Relaxed structures: WC

Biaxial strain was applied to WC in the (0001) plane. Positive strain is tensile. The atoms and the rest of the lattice relaxed, so that the only stress is the imposed one.

WC (P-6m2), -2% biaxial strain in the (0001) plane, relaxed in PBE (VASP):
{"group": "P-6m2", "cell": {"a": 2.866, "c": 2.872}, "sites": [["C", "1f", "2/3", "1/3", 0.5], ["W", "1a", 0, 0, 0]]}

WC (P-6m2), -3% biaxial strain in the (0001) plane, relaxed in PBE (VASP):
{"group": "P-6m2", "cell": {"a": 2.836, "c": 2.884}, "sites": [["C", "1f", "2/3", "1/3", 0.5], ["W", "1a", 0, 0, 0]]}

WC (P-6m2), -3% biaxial strain in the (0001) plane, relaxed in LDA (Quantum ESPRESSO):
{"group": "P-6m2", "cell": {"a": 2.798, "c": 2.85}, "sites": [["C", "1f", "2/3", "1/3", 0.5], ["W", "1a", 0, 0, 0]]}

WC (P-6m2), -3% biaxial strain in the (0001) plane, other dimensions held, relaxed in PBE (VASP):
{"group": "P-6m2", "cell": {"a": 2.836, "c": 2.851}, "sites": [["C", "1f", "2/3", "1/3", 0.5], ["W", "1a", 0, 0, 0]]}
